Relaxed structures: Al4BSb5

In Al4BSb5, every Al atom was replaced by Ga or In. Each began in the structure of Al4BSb5, and the atoms and the lattice relaxed within its symmetry.

Al4BSb5 (Imm2), relaxed in r2SCAN (our DFT code):
{"group": "Imm2", "cell": {"a": 4.217, "b": 21.263, "c": 6.023}, "sites": [["Al", "4d", 0, 0.1944, 0.0047], ["Al", "4d", 0, 0.4066, 0.9965], ["B", "2a", 0, 0, 0.9879], ["Sb", "2b", 0, 0.5, 0.6972], ["Sb", "4d", 0, 0.088, 0.7647], ["Sb", "4d", 0, 0.2999, 0.7666]]}

Al4BSb5 (Imm2), relaxed in r2SCAN+rVV10 (our DFT code):
{"group": "Imm2", "cell": {"a": 4.201, "b": 21.204, "c": 6.005}, "sites": [["Al", "4d", 0, 0.1943, 0.0043], ["Al", "4d", 0, 0.4067, 0.9963], ["B", "2a", 0, 0, 0.9885], ["Sb", "2b", 0, 0.5, 0.6969], ["Sb", "4d", 0, 0.0879, 0.7647], ["Sb", "4d", 0, 0.2998, 0.767]]}

Al4BSb5 (Imm2), relaxed in BLYP (SIESTA):
{"group": "Imm2", "cell": {"a": 4.361, "b": 21.87, "c": 6.197}, "sites": [["Al", "4d", 0, 0.1951, 0.0057], ["Al", "4d", 0, 0.4062, 0.9975], ["B", "2a", 0, 0, 0.986], ["Sb", "2b", 0, 0.5, 0.7004], ["Sb", "4d", 0, 0.0888, 0.764], ["Sb", "4d", 0, 0.3, 0.7646]]}

Ga4BSb5 (Imm2), relaxed in PBEsol (our DFT code):
{"group": "Imm2", "cell": {"a": 4.176, "b": 20.998, "c": 5.947}, "sites": [["B", "2a", 0, 0, 0.0104], ["Ga", "4d", 0, 0.194, 0.9954], ["Ga", "4d", 0, 0.4069, 0.0033], ["Sb", "2b", 0, 0.5, 0.3038], ["Sb", "4d", 0, 0.0879, 0.2362], ["Sb", "4d", 0, 0.2998, 0.2331]]}

Ga4BSb5 (Imm2), relaxed in r2SCAN+rVV10 (our DFT code):
{"group": "Imm2", "cell": {"a": 4.178, "b": 20.999, "c": 5.945}, "sites": [["B", "2a", 0, 0, 0.0107], ["Ga", "4d", 0, 0.1943, 0.9955], ["Ga", "4d", 0, 0.4065, 0.0029], ["Sb", "2b", 0, 0.5, 0.301], ["Sb", "4d", 0, 0.0884, 0.2367], ["Sb", "4d", 0, 0.2998, 0.234]]}

Ga4BSb5 (Imm2), relaxed in BLYP (SIESTA):
{"group": "Imm2", "cell": {"a": 4.369, "b": 21.889, "c": 6.203}, "sites": [["B", "2a", 0, 0, 0.9852], ["Ga", "4d", 0, 0.1947, 0.0065], ["Ga", "4d", 0, 0.4065, 0.9975], ["Sb", "2b", 0, 0.5, 0.6986], ["Sb", "4d", 0, 0.0885, 0.7637], ["Sb", "4d", 0, 0.3, 0.7655]]}

In4BSb5 (Imm2), relaxed in PBEsol (our DFT code):
{"group": "Imm2", "cell": {"a": 4.385, "b": 22.178, "c": 6.29}, "sites": [["B", "2a", 0, 0, 0.9832], ["In", "4d", 0, 0.1914, 0.0067], ["In", "4d", 0, 0.4107, 0.9931], ["Sb", "2b", 0, 0.5, 0.671], ["Sb", "4d", 0, 0.0831, 0.771], ["Sb", "4d", 0, 0.3, 0.7771]]}

Ga4BSb5 (Imm2), held on the lattice of Al4BSb5, relaxed in r2SCAN (our DFT code):
{"group": "Imm2", "cell": {"a": 4.221, "b": 21.263, "c": 6.019}, "sites": [["B", "2a", 0, 0, 0.0125], ["Ga", "4d", 0, 0.1945, 0.9951], ["Ga", "4d", 0, 0.4065, 0.0028], ["Sb", "2b", 0, 0.5, 0.3007], ["Sb", "4d", 0, 0.0885, 0.2363], ["Sb", "4d", 0, 0.3, 0.2342]]}

Ga4BSb5 (Imm2), held on the lattice of Al4BSb5, relaxed in PBEsol (our DFT code):
{"group": "Imm2", "cell": {"a": 4.196, "b": 21.184, "c": 5.996}, "sites": [["B", "2a", 0, 0, 0.0114], ["Ga", "4d", 0, 0.1941, 0.9954], ["Ga", "4d", 0, 0.4068, 0.0034], ["Sb", "2b", 0, 0.5, 0.3034], ["Sb", "4d", 0, 0.0879, 0.2358], ["Sb", "4d", 0, 0.2999, 0.2331]]}
